Orthorhombic Nd11Ni4In9 from first principles

The starting structure is Materials Project mp-985562.

VASP relaxed the atoms and the lattice in PBE, with PBE PAW potentials (Ni_pv, In_d, Nd_3), a 520 eV cutoff, Gaussian smearing of 0.1 eV and 2×2×7 k-points along the computed cell's own vectors. The spins are collinear and spin–orbit coupling is left out, so no moment has an orbital part. An atom's moment is the part within a sphere round it, so the atoms' moments needn't add up to the cell's.

Computing times, on virtual CPUs of a shared server
Method | k-points | Work | Runs | Total CPU time
PBE (VASP) | 2×2×7 | 1 cell of 24 atoms, relaxed | 5 | 7.5 h
A total includes any relaxation, mostly from another method's geometry, and further runs for band edges, spin states, other properties or references, whose cells and meshes can differ.

The 4f electrons of Nd are frozen in the core, as in Nd³⁺, so no computed moment includes theirs. By Hund's rules the free ion has 3.27 μB, from spin and orbit together, and a crystal's field can lower that. The PBE formation energy is against the pure elements, each relaxed by the same method, and has no fitted corrections. In a test on known compounds, such values lay typically 0.05 eV per atom from measured enthalpies, and over 0.18 in one case of ten. It doesn't show whether the crystal is stable against other compounds.

The crystal is orthorhombic, Cmmm (No. 65), with a = 14.870 Å, b = 22.287 Å, c = 3.763 Å. These and the sites are of the conventional cell, and the computed one has 24 atoms.

Element | Site | Position | Spin moment in PBE, without the 4f electrons of Nd (μB)
Ni | 8q | 0.3476, 0.1011, 1/2 | 0.00
In | 8q | 0.1031, 0.2644, 1/2 | 0.00
In | 8q | 0.1500, 0.0701, 1/2 | 0.00
In | 2c | 0, 1/2, 1/2 | 0.00
Nd | 8p | 0.2475, 0.1691, 0 | 0.00
Nd | 4i | 0, 0.3743, 0 | 0.00
Nd | 4i | 0, 0.1612, 0 | 0.00
Nd | 2a | 0, 0, 0 | 0.00
Nd | 4g | 0.3125, 0, 0 | 0.00

Property | Method and value
Net spin moment of the 24-atom cell, without the 4f electrons of Nd | PBE gives 0.00 μB
Formation energy | PBE gives −0.494 eV/atom
Volume | PBE gives 25.98 Å³ per atom

In PBE the state given has no atom with a moment of 0.1 μB or more, and no gap or one of under 0.1 eV. Its spins started with sizes of 1.5 μB on Ni. The crystal was first relaxed from a start with parallel spins, and two other patterns of signs were then tried at that geometry. Both ended with much the same moments as the first. An order that wasn't tried may lie lower. The relaxation kept the symmetry of the atoms and their starting spins. Any distortions of under 0.02 Å were then averaged out.

The measured lattice constant c is 3.7324 Å (Pustovoychenko et al., 2010), while PBE gives 3.763 Å. The measured lattice constant a is 14.7288 Å (Pustovoychenko et al., 2010), while PBE gives 14.870 Å. The measured lattice constant b is 22.084 Å (Pustovoychenko et al., 2010), while PBE gives 22.287 Å.